Relaxed structures: Nb5CrMn4

Biaxial strain was applied to Nb5CrMn4 in the (001) plane. Positive strain is tensile. The atoms and the rest of the lattice relaxed, so that the only stress is the imposed one.

Nb5CrMn4 (P4/mmm), spin-polarized, relaxed in PBEsol (GPAW):
{"group": "P4/mmm", "cell": {"a": 3.035, "c": 15.192}, "sites": [["Cr", "1d", 0.5, 0.5, 0.5], ["Mn", "2h", 0.5, 0.5, 0.0996], ["Mn", "2h", 0.5, 0.5, 0.2982], ["Nb", "1a", 0, 0, 0], ["Nb", "2g", 0, 0, 0.1995], ["Nb", "2g", 0, 0, 0.3992]]}

Nb5CrMn4 (P4/mmm), -1.5% biaxial strain in the (001) plane, spin-polarized, relaxed in PBEsol (GPAW):
{"group": "P4/mmm", "cell": {"a": 2.989, "c": 15.34}, "sites": [["Cr", "1d", 0.5, 0.5, 0.5], ["Mn", "2h", 0.5, 0.5, 0.0996], ["Mn", "2h", 0.5, 0.5, 0.2981], ["Nb", "1a", 0, 0, 0], ["Nb", "2g", 0, 0, 0.1993], ["Nb", "2g", 0, 0, 0.3991]]}

Nb5CrMn4 (P4/mmm), -3% biaxial strain in the (001) plane, spin-polarized, relaxed in PBEsol (GPAW):
{"group": "P4/mmm", "cell": {"a": 2.944, "c": 15.513}, "sites": [["Cr", "1d", 0.5, 0.5, 0.5], ["Mn", "2h", 0.5, 0.5, 0.0996], ["Mn", "2h", 0.5, 0.5, 0.2981], ["Nb", "1a", 0, 0, 0], ["Nb", "2g", 0, 0, 0.1992], ["Nb", "2g", 0, 0, 0.3989]]}

Nb5CrMn4 (P4/mmm), -4.5% biaxial strain in the (001) plane, spin-polarized, relaxed in PBEsol (GPAW):
{"group": "P4/mmm", "cell": {"a": 2.898, "c": 15.718}, "sites": [["Cr", "1d", 0.5, 0.5, 0.5], ["Mn", "2h", 0.5, 0.5, 0.0995], ["Mn", "2h", 0.5, 0.5, 0.2981], ["Nb", "1a", 0, 0, 0], ["Nb", "2g", 0, 0, 0.1989], ["Nb", "2g", 0, 0, 0.3986]]}

Nb5CrMn4 (P4/mmm), -4.5% biaxial strain in the (001) plane, other dimensions held, spin-polarized, relaxed in PBEsol (GPAW):
{"group": "P4/mmm", "cell": {"a": 2.898, "c": 15.192}, "sites": [["Cr", "1d", 0.5, 0.5, 0.5], ["Mn", "2h", 0.5, 0.5, 0.0997], ["Mn", "2h", 0.5, 0.5, 0.2983], ["Nb", "1a", 0, 0, 0], ["Nb", "2g", 0, 0, 0.1994], ["Nb", "2g", 0, 0, 0.3992]]}
